MgTaRuAu (F-43m)

This crystal was derived from MgTaRuIr (F-43m) by replacing Ir by Au.

How was it computed?
VASP relaxed the cell in r2SCAN, with PBE PAW potentials (Mg, Ru_pv, Ta_pv, Au), a 500 eV cutoff, Gaussian smearing of 0.1 eV. A copy was also relaxed with the hybrid HSE06 (VASP), PBEsol (VASP) and the machine-learned potential MACE-MPA-0.

Computing times, on virtual CPUs of a shared Intel Xeon server
Method | k-points | One run
r2SCAN (VASP) | 10×10×10 | not given
r2SCAN (GPAW) | 10×10×10 | 2.1 min on 2 CPUs
PBEsol (VASP) | 10×10×10 | not given
rSCAN (GPAW) | 10×10×10 | 3 min on 2 CPUs
HSE03 (VASP) | 10×10×10 | not given
HSE06 (VASP) | 10×10×10 | not given
MACE-MPA-0 | n/a | under 1 s on 1 CPU
PBEsol+DMFT (w2dynamics) | 16×16×16 | not given
One run is the wall time to compute the 4-atom cell from scratch, at fixed geometry with those k-points, plus any analysis of its bands, orbitals and charges, which differs between methods. HSE03 (VASP) takes its exact exchange from every second k-point along each axis. HSE06 (VASP) takes its exact exchange from every second k-point along each axis. DMFT's k-points and times are for primitive cells, which can have fewer atoms, and one run covers its bands and all the iterations of its loop.

A machine-learned potential finds that this structure, once disturbed, distorts and gains at least 24 meV per atom. The Fermi velocity is from interpolated bands, which at times puts it 10 to 20% too low. HSE06 tends to make a metal's bands too wide and its moments too large, so a GGA is often nearer to measurement. The density of states is a broadened average over interpolated bands, and can be 20% or more from the value at the Fermi level itself.

Where are the atoms?
The crystal is cubic, F-43m (No. 216), with a = 6.393 Å. Its sites are Mg 4a (0, 0, 0); Ru 4c (1/4, 1/4, 1/4); Ta 4b (0, 0, 1/2); Au 4d (1/4, 1/4, 3/4).

What is known of its stability?
At 0 K, r2SCAN finds almost no stiffness against one strain.

What does the calculation predict?
Property | r2SCAN | HSE06 | PBEsol | MACE-MPA-0
Formation energy (eV/atom) | −0.156 | −0.163 | −0.113 | −0.119
Volume per atom (Å³) | 16.33 | 16.20 | 16.08 | 16.44
Density of states at E_F (states/eV per atom) | 0.72 | 0.51 | 0.80 | n/a
Highest phonon at Γ (cm⁻¹) | n/a | n/a | 292 | 267
Mean Fermi velocity (10⁵ m/s) | 3.9 | 5.3 | 3.6 | n/a

It has no band gap in r2SCAN, and the states at the Fermi level are mainly Ru d and Ta d. It has none in HSE03 or HSE06 either. Dynamical mean-field theory (PBEsol+DMFT in w2dynamics; U = 4.7 eV and J = 0.62 eV on Ru d) describes the paramagnet at 600 K. Such results depend on U and J. The paramagnet is a Fermi liquid. It has a mass enhancement of 1.1 and no large unscreened d moment.